Orthorhombic BaCaAl4 from first principles

The starting structure is that of BaSi2 (P-3m1), with Si replaced by Al and half of the Ba replaced by Ca in one ordered arrangement.

Method
We optimised the atoms and lattice with plane-wave PBE, keeping the symmetry. For comparison we relaxed it with the machine-learned potential MACE-MPA-0 and r2SCAN.

Computing times, on virtual CPUs of a shared Intel Xeon (Granite Rapids) server
Method | k-points | One run
PBE | 8×8×5 | 23 s on 1 CPU
r2SCAN | 8×8×5 | 37 s on 1 CPU
MACE-MPA-0 | n/a | under 1 s on 1 CPU
One run is the wall time to compute the 6-atom cell from scratch, at fixed geometry with those k-points, plus any analysis of its bands, orbitals and charges, which differs between methods.

The density of states is a broadened average over interpolated bands, and can be 20% or more from the value at the Fermi level itself.

Structure
The crystal is orthorhombic (Pmmm). Its primitive cell in extended XYZ format, in Å:
6
Lattice="0 -4.5339 0 4.7783 0 0 0 0 7.8445" pbc="T T T"
Al 2.389 -2.267 6.57
Al 2.389 0 5.275
Al 2.389 0 2.569
Al 2.389 -2.267 1.274
Ca 0 0 0
Ba 0 -2.267 3.922

Properties
Property | PBE | MACE-MPA-0 | r2SCAN
Formation energy (eV/atom) | −0.187 | −0.182 | −0.231
Volume per atom (Å³) | 28.32 | 27.75 | 28.63
Bulk modulus (GPa) | n/a | 41 | n/a
Density of states at E_F (states/eV per atom) | 0.66 | n/a | 0.54

It has no band gap in PBE, and the states at the Fermi level are mainly Al p and Ba d.

Stability
At 0 K, MACE-MPA-0 finds a vibration that is very soft or unstable.